Relaxed structures: CrS

In CrS, every Cr atom was replaced by Fe or Co. Each began in the structure of CrS, and the atoms and the lattice relaxed within its symmetry.

CrS (P63/mmc), spin-polarized, relaxed in LDA (GPAW):
{"group": "P6_3/mmc", "cell": {"a": 3.186, "c": 5.629}, "sites": [["Cr", "2a", 0, 0, 0], ["S", "2d", "1/3", "2/3", 0.75]]}

CrS (P63/mmc), spin-polarized, relaxed in revTPSS (VASP):
{"group": "P6_3/mmc", "cell": {"a": 3.352, "c": 5.771}, "sites": [["Cr", "2a", 0, 0, 0], ["S", "2d", "1/3", "2/3", 0.75]]}

FeS (P63/mmc), unstable to distortion according to a learned potential, relaxed in revTPSS (VASP):
{"group": "P6_3/mmc", "cell": {"a": 3.31, "c": 5.057}, "sites": [["Fe", "2a", 0, 0, 0], ["S", "2d", "1/3", "2/3", 0.75]]}

CoS (P63/mmc), relaxed in PBEsol (VASP):
{"group": "P6_3/mmc", "cell": {"a": 3.305, "c": 5.029}, "sites": [["Co", "2a", 0, 0, 0], ["S", "2d", "1/3", "2/3", 0.75]]}

CoS (P63/mmc), relaxed in LDA (GPAW):
{"group": "P6_3/mmc", "cell": {"a": 3.286, "c": 4.981}, "sites": [["Co", "2a", 0, 0, 0], ["S", "2d", "1/3", "2/3", 0.75]]}

CoS (P63/mmc), relaxed in revTPSS (VASP):
{"group": "P6_3/mmc", "cell": {"a": 3.304, "c": 5.135}, "sites": [["Co", "2a", 0, 0, 0], ["S", "2d", "1/3", "2/3", 0.75]]}

CoS (P63/mmc), held on the lattice of CrS, relaxed in PBEsol (VASP):
{"group": "P6_3/mmc", "cell": {"a": 3.294, "c": 5.66}, "sites": [["Co", "2a", 0, 0, 0], ["S", "2d", "1/3", "2/3", 0.75]]}

CoS (P63/mmc), held on the lattice of CrS, relaxed in LDA (GPAW):
{"group": "P6_3/mmc", "cell": {"a": 3.185, "c": 5.63}, "sites": [["Co", "2a", 0, 0, 0], ["S", "2d", "1/3", "2/3", 0.75]]}

CoS (P63/mmc), held on the lattice of CrS, relaxed in revTPSS (VASP):
{"group": "P6_3/mmc", "cell": {"a": 3.352, "c": 5.771}, "sites": [["Co", "2a", 0, 0, 0], ["S", "2d", "1/3", "2/3", 0.75]]}
